Trigonal Sc8AlBN10 from first principles

Sc8AlBN10 was modelled from Sc4GaN5 (R-3m; itself made from ScN by substitution) by replacing 50% of the Ga by Al in an ordered pattern, then replacing Ga by B.

The geometry is from PBE (VASP, 520 eV cutoff) under symmetry constraints. Single-point runs followed with the hybrid HSE06 (VASP) and r2SCAN+rVV10 (VASP). Values from the machine-learned potential PET-OMAD-S follow a separate relaxation.

Computing times, on virtual CPUs of a shared server
Method | k-points | One run
PBE (VASP) | 4×4×4 | 4.8 min on 1 CPU
r2SCAN+rVV10 (VASP) | 4×4×4 | 33 min on 2 CPUs
HSE06 (VASP) | 2×2×2 | 16 min on 2 CPUs
PET-OMAD-S | n/a | under 1 s on 1 CPU
One run is the wall time to compute the 20-atom cell from scratch, at fixed geometry with those k-points, plus any analysis of its bands, orbitals and charges, which differs between methods.

A machine-learned potential finds that this structure, once disturbed, distorts and gains at least 240 meV per atom.

Trigonal, R-3m (No. 166, hexagonal axes), with a = 3.129 Å, c = 75.273 Å
N 6c (0, 0, 0.2516), 6c (0, 0, 0.4500), 6c (0, 0, 0.0469), 6c (0, 0, 0.3458), 6c (0, 0, 0.1516)
Sc 6c (0, 0, 0.3976), 6c (0, 0, 0.0992), 6c (0, 0, 0.3040), 6c (0, 0, 0.1991)
Al 3b (0, 0, 1/2)
B 3a (0, 0, 0)

Sc has 6 N at 2.21 to 2.24 Å; Al has 6 N at 2.13 Å; B has 6 N at 2.04 Å.

At 0 K, PET-OMAD-S finds it unstable, with imaginary vibration at the zone centre (down to 513i cm⁻¹).

Property | Method and value
Band gap (eV) | PBE gives 0.05, HSE06 gives 0.91, r2SCAN+rVV10 gives 0.40
Formation energy (eV/atom) | PBE gives −1.441, PET-OMAD-S gives −1.644
Volume per atom (Å³) | PBE gives 10.64, PET-OMAD-S gives 10.27